Cubic La6Mn4Pd13 from first principles

The starting structure is that of La6Pd13Zn4 (Im-3m), with Zn replaced by Mn.

VASP relaxed the atoms and the lattice in PBE, with PBE PAW potentials (Mn_pv, Pd, La), a 520 eV cutoff, Gaussian smearing of 0.1 eV and 4×4×4 k-points along the computed cell's own vectors. The spins are collinear and spin–orbit coupling is left out, so no moment has an orbital part. An atom's moment is the part within a sphere round it, so the atoms' moments needn't add up to the cell's. In a test, such moments on V to Ni lay typically 0.2 to 0.4 μB from measured ordered moments. In a test, a search of spin orders like the one below ended with antiparallel spins for three in four known antiferromagnets, and with parallel ones for seven in eight ferromagnets.

Computing times, on virtual CPUs of a shared server
Method | k-points | Work | Runs | Total CPU time
PBE (VASP) | 4×4×4 | 1 cell of 23 atoms, relaxed | 6 | 9 h
A total includes any relaxation, mostly from another method's geometry, and further runs for band edges, spin states, other properties or references, whose cells and meshes can differ.

The PBE formation energy is against the pure elements, each relaxed by the same method, and has no fitted corrections. In a test on known compounds, such values lay typically 0.05 eV per atom from measured enthalpies, and over 0.18 in one case of ten. It doesn't show whether the crystal is stable against other compounds.

The crystal is cubic (Im-3m). Its 23-atom cell in JSON:
{"lattice_angstrom": [[-4.9107, 4.9107, 4.9107], [4.9107, -4.9107, 4.9107], [4.9107, 4.9107, -4.9107]], "species": ["Mn", "Mn", "Mn", "Mn", "Pd", "Pd", "Pd", "Pd", "Pd", "Pd", "Pd", "Pd", "Pd", "Pd", "Pd", "Pd", "Pd", "La", "La", "La", "La", "La", "La"], "fractional": [[0.0, 0.0, 0.5], [0.0, 0.5, 0.0], [0.5, 0.0, 0.0], [0.5, 0.5, 0.5], [0.3283, 0.3283, 0.6567], [0.6717, 0.0, 0.3283], [0.0, 0.6717, 0.3283], [0.6717, 0.3283, 0.0], [0.3283, 0.6567, 0.3283], [0.0, 0.3283, 0.6717], [0.3283, 0.6717, 0.0], [0.3283, 0.0, 0.6717], [0.6567, 0.3283, 0.3283], [0.6717, 0.6717, 0.3433], [0.6717, 0.3433, 0.6717], [0.3433, 0.6717, 0.6717], [0.0, 0.0, 0.0], [0.6975, 0.6975, 0.0], [0.3025, 0.0, 0.3025], [0.0, 0.3025, 0.3025], [0.3025, 0.3025, 0.0], [0.6975, 0.0, 0.6975], [0.0, 0.6975, 0.6975]]}

Spin moments in μB, in the same order of atoms:
PBE: 3.95 3.95 −3.95 −3.95 0.00 0.00 0.08 0.00 0.00 0.08 0.00 0.00 −0.08 0.00 0.00 −0.08 0.00 0.00 0.00 0.00 0.00 0.00 0.00

Property | Method and value
Net spin moment of the 23-atom cell | PBE gives 0.00 μB
Formation energy | PBE gives −0.612 eV/atom
Volume | PBE gives 20.59 Å³ per atom

In PBE the state given has antiparallel spins that cancel, and no gap or one of under 0.1 eV. Its spins started with sizes of 4 μB on Mn. The crystal was first relaxed from a start with parallel spins, and two other patterns of signs were then tried at that geometry. The lower lay 36 meV per atom of Mn below the first state, so it was relaxed in its turn and is the one given. The first had parallel spins, with a net moment of 17.52 μB for this cell. An order that wasn't tried may lie lower. The relaxation kept the symmetry of the atoms and their starting spins. Any distortions of under 0.02 Å were then averaged out.